Relaxed structures: Au4Ag4Sn

Films of Au4Ag4Sn with (110) faces were cut to different thicknesses. Each has the bulk's composition, and bare surfaces. Indices refer to the conventional cell of the ordered crystal (I4/mmm). The in-plane lattice was held at the bulk's, and all atoms relaxed.

The (110) surface of Au4Ag4Sn (I4/mmm), 6.3 Å film, relaxed in r2SCAN:
9
Lattice="6.6901 0.0288 0 -1.1995 3.7936 0 0 0 17.2521" pbc="T T F"
Ag 4.074 1.288 6.512
Ag 1.417 2.534 6.512
Au 0 0 6.586
Au 2.103 0.665 8.626
Sn -0.6 1.897 8.626
Au 3.388 3.158 8.626
Au 0 0 10.666
Ag 4.074 1.288 10.74
Ag 1.417 2.534 10.74

The (110) surface of Au4Ag4Sn (I4/mmm), 6.3 Å film, relaxed in PBEsol:
9
Lattice="6.5918 0.0001 0 -1.1981 3.7893 0 0 0 17.2521" pbc="T T F"
Au 0 0 6.609
Ag 4.002 1.265 6.553
Ag 1.392 2.524 6.553
Au 2.059 0.651 8.626
Sn -0.599 1.895 8.626
Au 3.335 3.138 8.626
Au 0 0 10.643
Ag 4.002 1.265 10.7
Ag 1.392 2.524 10.7

The (110) surface of Au4Ag4Sn (I4/mmm), 12.6 Å film, relaxed in r2SCAN:
18
Lattice="6.6901 0.0288 0 -1.1995 3.7936 0 0 0 23.5373" pbc="T T F"
Au 0 0 6.486
Ag 4.064 1.285 6.466
Ag 1.426 2.537 6.466
Au 2.08 0.658 8.584
Sn -0.6 1.897 8.584
Au 3.41 3.165 8.584
Au 0 0 10.725
Ag 4.039 1.277 10.737
Ag 1.452 2.546 10.737
Ag 2.052 0.649 12.8
Au -0.6 1.897 12.813
Ag 3.439 3.174 12.8
Sn 0 0 14.953
Au 4.01 1.268 14.954
Au 1.481 2.555 14.954
Ag 2.026 0.641 17.071
Au -0.6 1.897 17.051
Ag 3.465 3.182 17.071

The (110) surface of Au4Ag4Sn (I4/mmm), 12.6 Å film, relaxed in PBEsol:
18
Lattice="6.5918 0.0001 0 -1.1981 3.7893 0 0 0 23.5373" pbc="T T F"
Au 0 0 6.569
Ag 3.997 1.264 6.565
Ag 1.397 2.526 6.565
Au 2.043 0.646 8.644
Sn -0.599 1.895 8.627
Au 3.351 3.143 8.644
Au 0 0 10.737
Ag 3.98 1.258 10.753
Ag 1.414 2.531 10.753
Ag 2.013 0.636 12.784
Au -0.599 1.895 12.8
Ag 3.381 3.153 12.784
Sn 0 0 14.911
Au 3.95 1.249 14.893
Au 1.444 2.541 14.893
Ag 1.996 0.631 16.973
Au -0.599 1.895 16.968
Ag 3.398 3.158 16.973

The (110) surface of Au4Ag4Sn (I4/mmm), 18.9 Å film, relaxed in r2SCAN:
27
Lattice="6.6901 0.0288 0 -1.1995 3.7936 0 0 0 29.8224" pbc="T T F"
Ag 4.061 1.284 6.418
Ag 1.429 2.538 6.418
Au 0 0 6.472
Au 2.086 0.659 8.536
Sn -0.6 1.897 8.533
Au 3.405 3.163 8.536
Au 0 0 10.66
Ag 4.035 1.276 10.693
Ag 1.455 2.547 10.693
Au -0.6 1.897 12.738
Ag 2.052 0.649 12.76
Ag 3.438 3.174 12.76
Sn 0 0 14.911
Au 4.029 1.274 14.911
Au 1.462 2.549 14.911
Ag 2.052 0.649 17.062
Au -0.6 1.897 17.084
Ag 3.438 3.174 17.062
Ag 4.035 1.276 19.13
Ag 1.455 2.547 19.13
Au 0 0 19.162
Au 2.086 0.659 21.287
Sn -0.6 1.897 21.29
Au 3.405 3.163 21.287
Au 0 0 23.351
Ag 4.061 1.284 23.404
Ag 1.429 2.538 23.404

The (110) surface of Au4Ag4Sn (I4/mmm), 18.9 Å film, relaxed in PBEsol:
27
Lattice="6.5918 0.0001 0 -1.1981 3.7893 0 0 0 29.8224" pbc="T T F"
Au 0 0 6.592
Ag 3.996 1.263 6.562
Ag 1.398 2.526 6.562
Au 2.048 0.647 8.642
Sn -0.599 1.895 8.626
Au 3.346 3.142 8.642
Au 0 0 10.726
Ag 3.975 1.257 10.758
Ag 1.419 2.533 10.758
Ag 2.015 0.637 12.798
Au -0.599 1.895 12.777
Ag 3.378 3.152 12.798
Sn 0 0 14.911
Au 3.965 1.254 14.911
Au 1.428 2.536 14.911
Ag 2.015 0.637 17.025
Au -0.599 1.895 17.045
Ag 3.378 3.152 17.025
Au 0 0 19.096
Ag 3.975 1.257 19.065
Ag 1.419 2.533 19.065
Au 2.048 0.647 21.18
Sn -0.599 1.895 21.197
Au 3.346 3.142 21.18
Au 0 0 23.23
Ag 3.996 1.263 23.261
Ag 1.398 2.526 23.261
